Relaxed structures: RbK2Mn2F7

Biaxial strain was applied to RbK2Mn2F7 in the (001) plane. Positive strain is tensile. Indices refer to the conventional cell of the ordered crystal (I4/mmm). The atoms and the rest of the lattice relaxed, so that the only stress is the imposed one.

RbK2Mn2F7 (I4/mmm), spin-polarized, not the ground state, relaxed in PBE:
{"group": "I4/mmm", "cell": {"a": 4.279, "c": 21.914}, "sites": [["F", "2a", 0, 0, 0], ["F", "4e", 0, 0, 0.1948], ["F", "8g", 0, 0.5, 0.099], ["K", "4e", 0, 0, 0.3142], ["Mn", "4e", 0, 0, 0.0993], ["Rb", "2b", 0, 0, 0.5]]}

RbK2Mn2F7 (I4/mmm), +0.5% biaxial strain in the (001) plane, spin-polarized, not the ground state, relaxed in PBE:
{"group": "I4/mmm", "cell": {"a": 4.3, "c": 21.824}, "sites": [["F", "2a", 0, 0, 0], ["F", "4e", 0, 0, 0.1949], ["F", "8g", 0, 0.5, 0.0989], ["K", "4e", 0, 0, 0.3146], ["Mn", "4e", 0, 0, 0.0993], ["Rb", "2b", 0, 0, 0.5]]}

RbK2Mn2F7 (I4/mmm), +0.5% biaxial strain in the (001) plane, spin-polarized, not the ground state, relaxed in r2SCAN:
{"group": "I4/mmm", "cell": {"a": 4.224, "c": 21.523}, "sites": [["F", "2a", 0, 0, 0], ["F", "4e", 0, 0, 0.1954], ["F", "8g", 0, 0.5, 0.0986], ["K", "4e", 0, 0, 0.3149], ["Mn", "4e", 0, 0, 0.0992], ["Rb", "2b", 0, 0, 0.5]]}

RbK2Mn2F7 (I4/mmm), +1% biaxial strain in the (001) plane, spin-polarized, not the ground state, relaxed in PBE:
{"group": "I4/mmm", "cell": {"a": 4.321, "c": 21.737}, "sites": [["F", "2a", 0, 0, 0], ["F", "4e", 0, 0, 0.1949], ["F", "8g", 0, 0.5, 0.0989], ["K", "4e", 0, 0, 0.3149], ["Mn", "4e", 0, 0, 0.0993], ["Rb", "2b", 0, 0, 0.5]]}

RbK2Mn2F7 (I4/mmm), +1% biaxial strain in the (001) plane, spin-polarized, not the ground state, relaxed in r2SCAN:
{"group": "I4/mmm", "cell": {"a": 4.245, "c": 21.446}, "sites": [["F", "2a", 0, 0, 0], ["F", "4e", 0, 0, 0.1954], ["F", "8g", 0, 0.5, 0.0986], ["K", "4e", 0, 0, 0.3152], ["Mn", "4e", 0, 0, 0.0992], ["Rb", "2b", 0, 0, 0.5]]}

RbK2Mn2F7 (I4/mmm), +1.5% biaxial strain in the (001) plane, spin-polarized, not the ground state, relaxed in PBE:
{"group": "I4/mmm", "cell": {"a": 4.343, "c": 21.651}, "sites": [["F", "2a", 0, 0, 0], ["F", "4e", 0, 0, 0.1949], ["F", "8g", 0, 0.5, 0.0988], ["K", "4e", 0, 0, 0.3153], ["Mn", "4e", 0, 0, 0.0993], ["Rb", "2b", 0, 0, 0.5]]}

RbK2Mn2F7 (I4/mmm), +1.5% biaxial strain in the (001) plane, spin-polarized, not the ground state, relaxed in r2SCAN:
{"group": "I4/mmm", "cell": {"a": 4.266, "c": 21.369}, "sites": [["F", "2a", 0, 0, 0], ["F", "4e", 0, 0, 0.1954], ["F", "8g", 0, 0.5, 0.0985], ["K", "4e", 0, 0, 0.3156], ["Mn", "4e", 0, 0, 0.0992], ["Rb", "2b", 0, 0, 0.5]]}

RbK2Mn2F7 (I4/mmm), +1.5% biaxial strain in the (001) plane, other dimensions held, spin-polarized, not the ground state, relaxed in PBE:
{"group": "I4/mmm", "cell": {"a": 4.343, "c": 21.914}, "sites": [["F", "2a", 0, 0, 0], ["F", "4e", 0, 0, 0.1941], ["F", "8g", 0, 0.5, 0.0987], ["K", "4e", 0, 0, 0.315], ["Mn", "4e", 0, 0, 0.0991], ["Rb", "2b", 0, 0, 0.5]]}

RbK2Mn2F7 (I4/mmm), +1.5% biaxial strain in the (001) plane, other dimensions held, spin-polarized, not the ground state, relaxed in r2SCAN:
{"group": "I4/mmm", "cell": {"a": 4.266, "c": 21.614}, "sites": [["F", "2a", 0, 0, 0], ["F", "4e", 0, 0, 0.1946], ["F", "8g", 0, 0.5, 0.0984], ["K", "4e", 0, 0, 0.3152], ["Mn", "4e", 0, 0, 0.0989], ["Rb", "2b", 0, 0, 0.5]]}
